Computed properties of Ba2AgAuIn (Pmmn)

This crystal was modelled from Ba2Ag2In (Immm) by making a 2 + 2 superlattice of Ag and Au (001) planes (on the ordered crystal's own axes).

We optimised the atoms and lattice with plane-wave r2SCAN in VASP, keeping the symmetry. For comparison we relaxed it with PBEsol (VASP) and the machine-learned potential PET-MAD-S 1.6.

Computing times, on virtual CPUs of a shared AMD EPYC server
Method | k-points | One run
r2SCAN (VASP) | 6×5×2 | 9 min on 16 CPUs
PBEsol (VASP) | 6×5×2 | 4.2 min on 16 CPUs
PET-MAD-S 1.6 | n/a | under 1 s on 1 CPU
One run is the wall time to compute the 20-atom cell from scratch, at fixed geometry with those k-points, plus any analysis of its bands, orbitals and charges, which differs between methods.

The density of states is a broadened average over interpolated bands, and can be 20% or more from the value at the Fermi level itself. The k-mesh alone can make changes of about 3% in the density of states, so its trend here is hardly resolved.

The crystal is orthorhombic (Pmmn). Its primitive cell in POSCAR format:
Ba2AgAuIn
1.0
4.8218 0 0
0 6.5437 0
0 0 19.8084
Au Ag In Ba
4 4 4 8
Direct
0 0.274 0.002
0.5 0.774 0.248
0 0.726 0.002
0.5 0.226 0.248
0 0.2714 0.4977
0.5 0.7714 0.7523
0 0.7286 0.4977
0.5 0.2286 0.7523
0.5 0 0.0017
0.5 0 0.4987
0 0.5 0.2483
0 0.5 0.7513
0 0 0.1482
0 0 0.6496
0.5 0.5 0.3934
0.5 0.5 0.904
0.5 0.5 0.1018
0.5 0.5 0.6004
0 0 0.346
0 0 0.8566

Property | Method and value
Formation energy (eV/atom) | r2SCAN gives −0.556, PBEsol gives −0.485, PET-MAD-S 1.6 gives −0.569
Volume per atom (Å³) | r2SCAN gives 31.25, PBEsol gives 29.61, PET-MAD-S 1.6 gives 31.33
Bulk modulus (GPa) | PET-MAD-S 1.6 gives 34
Density of states within 0.4 eV of E_F (states/eV per atom) | r2SCAN gives 0.58, PBEsol gives 0.62

It has no band gap in r2SCAN.

At 0 K, PET-MAD-S 1.6 finds no imaginary vibration in a supercell of 80 atoms.